Hexagonal HfIrIn from first principles

The starting structure is a calculated one from the Open Quantum Materials Database.

How was it computed?
Our DFT code relaxed the cell in r2SCAN, with our DFT code's soft PAW datasets, plane waves to 500 eV, Gaussian smearing of 0.1 eV. That geometry also served for the hybrid HSEsol (our DFT code). A copy was also relaxed with PBEsol (our DFT code).

Computing times, on virtual CPUs of a shared AMD EPYC server
Method | k-points | One run
r2SCAN (our DFT code) | 5×5×10 | 85 s on 1 CPU
r2SCAN (GPAW) | 5×5×10 | not given
PBEsol (our DFT code) | 5×5×10 | 62 s on 1 CPU
r2SCAN+SOC (our DFT code) | 5×5×10 | 1.9 min on 4 CPUs
HSE06 (our DFT code) | 5×5×10 | 3.2 min on 8 CPUs
HSEsol (our DFT code) | 5×5×10 | 3 min on 8 CPUs
One run is the wall time to compute the 9-atom cell from scratch, at fixed geometry with those k-points, plus any analysis of its bands, orbitals and charges, which differs between methods.

HSEsol tends to make a metal's bands too wide and its moments too large, so a GGA is often nearer to measurement. HSEsol is HSE06's screened hybrid on PBEsol in place of PBE. The density of states is a broadened average over interpolated bands, and can be 20% or more from the value at the Fermi level itself.

Where are the atoms?
The crystal is hexagonal (P-62m). Its primitive cell in JSON:
{"lattice_angstrom": [[7.6897, 0.0, 0.0], [-3.8448, 6.6595, 0.0], [0.0, 0.0, 3.2461]], "species": ["In", "In", "In", "Hf", "Hf", "Hf", "Ir", "Ir", "Ir"], "fractional": [[0.0, 0.2813, 0.5], [0.2813, 0.0, 0.5], [0.7187, 0.7187, 0.5], [0.0, 0.6125, 0.0], [0.6125, 0.0, 0.0], [0.3875, 0.3875, 0.0], [0.0, 0.0, 0.0], [0.6667, 0.3333, 0.5], [0.3333, 0.6667, 0.5]]}

What does the calculation predict?
Property | Method and value
Formation energy (eV/atom) | r2SCAN gives −0.687, PBEsol gives −0.594
Volume per atom (Å³) | r2SCAN gives 18.47, PBEsol gives 18.12
Bulk modulus (GPa) | PBEsol gives 173
Density of states at E_F (states/eV per atom) | r2SCAN gives 0.31, HSEsol gives 0.12, PBEsol gives 0.38
Shear modulus (GPa) | PBEsol gives 64
Debye temperature from elasticity (K) | PBEsol gives 265

It has no band gap in r2SCAN, and the states at the Fermi level are mainly Ir d and Hf d. It has none in HSEsol either.

What is known of its stability?
At 0 K, PBEsol finds no imaginary vibration at the zone centre.